Relaxed structures: Ta4CoAl

Films of Ta4CoAl were cut with (110) or (101) faces. Each has the bulk's composition, and bare surfaces. The in-plane lattice was held at the bulk's, and all atoms relaxed.

The (110) surface of Ta4CoAl (P4/mcc), 8.8 Å film, relaxed in r2SCAN:
24
Lattice="8.838 0 0 0 5.0248 0 0 0 21.5528" pbc="T T F"
Ta 3.457 0 6.909
Ta 5.381 2.512 6.909
Ta 6.4 0 8.02
Ta 2.438 2.512 8.02
Al 0 1.256 8.082
Al 0 3.769 8.082
Co 4.419 1.256 8.773
Co 4.419 3.769 8.773
Ta 2.194 0 9.45
Ta 6.644 2.512 9.45
Ta 8.055 0 10.589
Ta 0.783 2.512 10.589
Ta 5.202 0 10.964
Ta 3.636 2.512 10.964
Ta 2.225 0 12.102
Ta 6.613 2.512 12.102
Co 0 1.256 12.78
Co 0 3.769 12.78
Ta 6.857 0 13.533
Al 4.419 1.256 13.471
Ta 1.981 2.512 13.533
Al 4.419 3.769 13.471
Ta 0.962 0 14.644
Ta 7.876 2.512 14.644

The (110) surface of Ta4CoAl (P4/mcc), 8.8 Å film, relaxed in PBEsol:
24
Lattice="8.7975 0 0 0 4.9941 0 0 0 21.5528" pbc="T T F"
Ta 3.392 0 6.99
Ta 5.406 2.497 6.99
Al 0 1.249 8.029
Al 0 3.746 8.029
Ta 6.386 0 8.063
Ta 2.412 2.497 8.063
Co 4.399 1.249 8.819
Co 4.399 3.746 8.819
Ta 2.16 0 9.465
Ta 6.637 2.497 9.465
Ta 8.013 0 10.547
Ta 0.784 2.497 10.547
Ta 5.183 0 11.006
Ta 3.615 2.497 11.006
Ta 2.239 0 12.088
Ta 6.559 2.497 12.088
Co 0 1.249 12.734
Co 0 3.746 12.734
Ta 6.81 0 13.49
Al 4.399 1.249 13.524
Ta 1.987 2.497 13.49
Al 4.399 3.746 13.524
Ta 1.007 0 14.563
Ta 7.791 2.497 14.563

The (110) surface of Ta4CoAl (P4/mcc), 8.8 Å film, relaxed in r2SCAN+rVV10:
24
Lattice="8.8145 0 0 0 5.0125 0 0 0 21.5528" pbc="T T F"
Ta 3.456 0 6.911
Ta 5.358 2.506 6.911
Ta 6.377 0 8.022
Ta 2.438 2.506 8.022
Al 0 1.253 8.066
Al 0 3.759 8.066
Co 4.407 1.253 8.798
Co 4.407 3.759 8.798
Ta 2.191 0 9.454
Ta 6.623 2.506 9.454
Ta 8.03 0 10.576
Ta 0.784 2.506 10.576
Ta 5.191 0 10.977
Ta 3.623 2.506 10.977
Ta 2.216 0 12.099
Ta 6.598 2.506 12.099
Co 0 1.253 12.755
Co 0 3.759 12.755
Ta 6.845 0 13.53
Al 4.407 1.253 13.487
Ta 1.97 2.506 13.53
Al 4.407 3.759 13.487
Ta 0.951 0 14.642
Ta 7.864 2.506 14.642

The (101) surface of Ta4CoAl (P4/mcc), 7.8 Å film, relaxed in r2SCAN:
24
Lattice="6.2494 0 0 0 8.0189 0 0 0 19.6698" pbc="T T F"
Al 3.078 4.865 6.618
Ta 2.277 7.61 6.668
Ta 5.211 2.928 6.846
Co 0.177 0.771 6.928
Ta 5.374 6.539 7.296
Ta 2.093 2.357 7.496
Ta 4.184 0.782 8.495
Ta 0.901 4.797 8.543
Al 3.128 6.328 8.819
Co 0.034 2.377 8.869
Ta 4.151 3.845 9.198
Ta 0.944 7.979 9.178
Ta 2.098 2.44 10.472
Ta 5.305 6.326 10.492
Co 6.216 3.909 10.8
Al 3.122 7.976 10.851
Ta 5.348 1.488 11.127
Ta 2.066 5.504 11.175
Ta 4.156 3.929 12.174
Ta 0.876 7.766 12.373
Co 6.073 5.515 12.742
Ta 1.038 3.357 12.823
Ta 3.973 6.694 13.002
Al 3.171 1.42 13.051

The (101) surface of Ta4CoAl (P4/mcc), 7.8 Å film, relaxed in PBEsol:
24
Lattice="6.2208 0 0 0 7.9774 0 0 0 19.6698" pbc="T T F"
Al 3.055 4.856 6.61
Ta 2.292 7.604 6.691
Co 0.169 0.789 6.937
Ta 5.191 2.946 6.863
Ta 5.35 6.518 7.31
Ta 2.1 2.364 7.514
Ta 4.176 0.786 8.511
Ta 0.89 4.776 8.532
Al 3.113 6.297 8.821
Co 0.031 2.362 8.887
Ta 4.127 3.828 9.2
Ta 0.944 7.942 9.181
Ta 2.094 2.425 10.469
Ta 5.277 6.289 10.489
Co 6.19 3.891 10.783
Al 3.108 7.933 10.849
Ta 5.331 1.477 11.138
Ta 2.045 5.466 11.159
Ta 4.12 3.889 12.155
Ta 0.87 7.712 12.359
Co 6.051 5.464 12.732
Ta 1.03 3.306 12.807
Ta 3.929 6.627 12.979
Al 3.165 1.397 13.06

The (101) surface of Ta4CoAl (P4/mcc), 7.8 Å film, relaxed in r2SCAN+rVV10:
24
Lattice="6.2328 0 0 0 7.9983 0 0 0 19.6698" pbc="T T F"
Al 3.067 4.854 6.613
Ta 2.278 7.598 6.669
Ta 5.205 2.929 6.845
Co 0.172 0.771 6.934
Ta 5.359 6.519 7.299
Ta 2.09 2.353 7.5
Ta 4.175 0.783 8.502
Ta 0.899 4.782 8.542
Al 3.118 6.313 8.818
Co 0.032 2.369 8.875
Ta 4.138 3.836 9.197
Ta 0.942 7.96 9.181
Ta 2.094 2.433 10.472
Ta 5.291 6.308 10.489
Co 6.2 3.901 10.795
Al 3.114 7.954 10.852
Ta 5.334 1.488 11.127
Ta 2.057 5.486 11.168
Ta 4.142 3.916 12.17
Ta 0.873 7.748 12.371
Co 6.06 5.499 12.736
Ta 1.028 3.34 12.825
Ta 3.955 6.67 13.001
Al 3.166 1.415 13.057
